Relaxed structures: FeAu4

The outermost plane of Au on both faces of a (101) film of FeAu4 was replaced by Cu, Ag or Hg. The film has 15 atoms in its cell. They relaxed, at the in-plane lattice that an earlier step gave it.

A (101) film of FeAu4, about 8 Å thick ({551} on the underlying cubic axes), spin-polarized, relaxed in PBEsol:
15
Lattice="2.8417 0 0 -1.4208 10.0109 0 0 0 20.9311" pbc="T T F"
Au 1.421 1.424 6.581
Au 1.421 5.722 7.089
Au 0 3.45 7.988
Fe 1.421 9.731 7.969
Au 0 7.655 8.586
Au 1.421 1.313 9.519
Au 1.421 5.238 9.836
Fe 1.421 9.205 10.466
Au 0 3.16 11.095
Au 0 7.086 11.412
Au 1.421 0.743 12.345
Au 1.421 4.949 12.943
Fe 1.421 8.678 12.963
Au 0 2.677 13.842
Au 0 6.975 14.35

A (101) film of FeAu4, about 8 Å thick ({551} on the underlying cubic axes), with Cu for the outermost Au, spin-polarized, relaxed in PBEsol:
15
Lattice="2.8417 0 0 -1.4208 10.0109 0 0 0 20.7692" pbc="T T F"
Cu 1.421 1.491 6.841
Au 1.421 5.733 7.006
Au 0 3.433 7.828
Fe 1.421 9.765 7.913
Au 0 7.672 8.493
Au 1.421 1.329 9.462
Au 1.421 5.219 9.734
Fe 1.421 9.205 10.385
Au 0 3.18 11.035
Au 0 7.07 11.307
Au 1.421 0.726 12.276
Au 1.421 4.965 12.941
Fe 1.421 8.644 12.856
Au 0 2.665 13.763
Cu 0 6.907 13.928

A (101) film of FeAu4, about 8 Å thick ({551} on the underlying cubic axes), with Ag for the outermost Au, spin-polarized, relaxed in PBEsol:
15
Lattice="2.8417 0 0 -1.4208 10.0109 0 0 0 20.7692" pbc="T T F"
Ag 1.421 1.47 6.497
Au 1.421 5.697 7.026
Au 0 3.445 7.924
Fe 1.421 9.671 7.905
Au 0 7.613 8.545
Au 1.421 1.298 9.366
Au 1.421 5.26 9.795
Fe 1.421 9.205 10.385
Au 0 3.138 10.974
Au 0 7.1 11.403
Au 1.421 0.785 12.224
Au 1.421 4.953 12.845
Fe 1.421 8.738 12.864
Au 0 2.701 13.743
Ag 0 6.928 14.273

A (101) film of FeAu4, about 8 Å thick ({551} on the underlying cubic axes), with Hg for the outermost Au, spin-polarized, relaxed in PBEsol:
15
Lattice="2.8417 0 0 -1.4208 10.0109 0 0 0 20.7692" pbc="T T F"
Hg 1.421 1.377 6.302
Au 1.421 5.67 7.026
Au 0 3.432 7.943
Fe 1.421 9.645 7.912
Au 0 7.59 8.534
Au 1.421 1.287 9.367
Au 1.421 5.268 9.81
Fe 1.421 9.205 10.385
Au 0 3.13 10.96
Au 0 7.111 11.402
Au 1.421 0.808 12.236
Au 1.421 4.966 12.826
Fe 1.421 8.764 12.857
Au 0 2.728 13.743
Hg 0 7.021 14.467
